Cubic Zr3VC4 from first principles

This crystal was derived from TaC (Fm-3m) by replacing 75% of the Ta by Zr in an ordered pattern, then replacing Ta by V.

Structure relaxed by PBEsol in the program VASP. Relaxed separately: the machine-learned potential PET-OMat-S, r2SCAN (VASP) and PW91 (GPAW).

Computing times, on virtual CPUs of a shared server
Method | k-points | One run
PBEsol (VASP) | 8×8×8 | not given
PW91 (GPAW) | 8×8×8 | 1.7 min on 2 CPUs
r2SCAN (VASP) | 8×8×8 | not given
PET-OMat-S | n/a | under 1 s on 1 CPU
One run is the wall time to compute the 8-atom cell from scratch, at fixed geometry with those k-points, plus any analysis of its bands, orbitals and charges, which differs between methods.

The density of states is a broadened average over interpolated bands, and can be 20% or more from the value at the Fermi level itself. PBEsol: This metal's phonons change too much with the k-mesh or smearing to give. The formation energy's elemental references include diamond-cubic C.

The crystal is cubic (Pm-3m). Its primitive cell in fractional coordinates:
a, b, c = 4.557, 4.557, 4.557 Å; α, β, γ = 90°, 90°, 90°
C 0.5 0.5 0.5
C 0.5 0 0
C 0 0.5 0
C 0 0 0.5
Zr 0 0 0
Zr 0 0.5 0.5
Zr 0.5 0 0.5
V 0.5 0.5 0

Property | PBEsol | PET-OMat-S | r2SCAN | PW91
Formation energy (eV/atom) | −0.676 | −0.674 | n/a | −0.707
Volume per atom (Å³) | 11.83 | 12.12 | 12.15 | 12.09
Bulk modulus (GPa) | 244 | 226 | 238 | n/a
Density of states at E_F (states/eV per atom) | 0.34 | n/a | 0.33 | 0.35
Shear modulus (GPa) | 173 | 162 | 175 | n/a
Debye temperature from elasticity (K) | 743 | 721 | 750 | n/a

It has no band gap in PBEsol, and the states at the Fermi level are mainly V d and Zr d.

At 0 K, PBEsol finds it unstable, with imaginary vibration at the zone centre (down to 152i cm⁻¹).